Orthorhombic Zn4CdS3Se2 from first principles

Zn4CdS3Se2 was modelled from Cd5S3Se2 (Immm; itself made from CdS by substitution) by replacing 80% of the Cd by Zn in an ordered pattern.

VASP relaxed the cell in r2SCAN, with PBE PAW potentials (S, Zn, Se, Cd), a 450 eV cutoff, Gaussian smearing of 0.1 eV. A copy was also relaxed with PBEsol (GPAW) and the machine-learned potential MACE-MPA-0.

Computing times, on virtual CPUs of a shared AMD EPYC server
Method | k-points | One run
r2SCAN (VASP) | 8×8×8 | not given
PBEsol (GPAW) | 8×8×8 | 8.1 min on 8 CPUs
MACE-MPA-0 | n/a | under 1 s on 1 CPU
One run is the wall time to compute the 10-atom cell from scratch, at fixed geometry with those k-points, plus any analysis of its bands, orbitals and charges, which differs between methods.

A machine-learned potential finds that this structure, once disturbed, distorts and gains at least 102 meV per atom. The formation energy's elemental references include the S8 molecule. The density of states is a broadened average over interpolated bands, and can be 20% or more from the value at the Fermi level itself.

The crystal is orthorhombic, Immm (No. 71), with a = 3.694 Å, b = 5.277 Å, c = 18.584 Å. Its sites are S 2d (0, 1/2, 0), 4j (1/2, 0, 0.1055); Se 4j (0, 1/2, 0.1980); Cd 2a (0, 0, 0); Zn 4i (0, 0, 0.4012), 4i (0, 0, 0.1955).

Property | r2SCAN | PBEsol | MACE-MPA-0
Formation energy (eV/atom) | −0.601 | −0.484 | −0.457
Volume per atom (Å³) | 18.12 | 17.58 | 18.56
Density of states within 0.4 eV of E_F (states/eV per atom) | 0.21 | 0.28 | n/a

It has no band gap in r2SCAN, and the states at the Fermi level are mainly Se p and S p.

At 0 K, MACE-MPA-0 finds it unstable, with imaginary vibration at the zone centre (down to 102i cm⁻¹).